Tetragonal LiCd2Al2 from first principles

LiCd2Al2 was derived from LiZn2Al2 (P4/nmm; itself made from CaBe2Ge2 by substitution) by replacing Zn by Cd.

How was it computed?
PBEsol: plane-wave DFT (VASP), gave the structure
PET-OMAD-S: machine-learned potential, relaxed for itself

Computing times, on virtual CPUs of a shared server
Method | k-points | One run
PBEsol (VASP) | 9×9×3 | 3.1 min on 1 CPU
PET-OMAD-S | n/a | under 1 s on 1 CPU
One run is the wall time to compute the 10-atom cell from scratch, at fixed geometry with those k-points, plus any analysis of its bands, orbitals and charges, which differs between methods.

A machine-learned potential finds that this structure, once disturbed, distorts and gains at least 70 meV per atom. The density of states is a broadened average over interpolated bands, and can be 20% or more from the value at the Fermi level itself. In a related crystal, the density of states at E_F still moved on a denser k-mesh.

What does the calculation predict?
Method | Formation energy (eV/atom) | Volume per atom (Å³) | Density of states at E_F (states/eV per atom)
PBEsol | 0.088 | 20.93 | 0.36
PET-OMAD-S | 0.069 | 20.96 | n/a

It has no band gap in PBEsol, and the states at the Fermi level are mainly Cd p and Al p.

What is known of its stability?
At 0 K, PET-OMAD-S finds it unstable against strain. In PBEsol it is unstable against its elements.

Where are the atoms?
The crystal is tetragonal (P4/nmm). Its primitive cell in fractional coordinates:
a, b, c = 4.036, 4.036, 12.85 Å; α, β, γ = 90°, 90°, 90°
Li 0.5 0 0.7545
Li 0 0.5 0.2455
Al 0.5 0.5 0
Al 0 0 0
Al 0.5 0 0.3501
Al 0 0.5 0.6499
Cd 0 0.5 0.8506
Cd 0.5 0 0.1494
Cd 0.5 0.5 0.5
Cd 0 0 0.5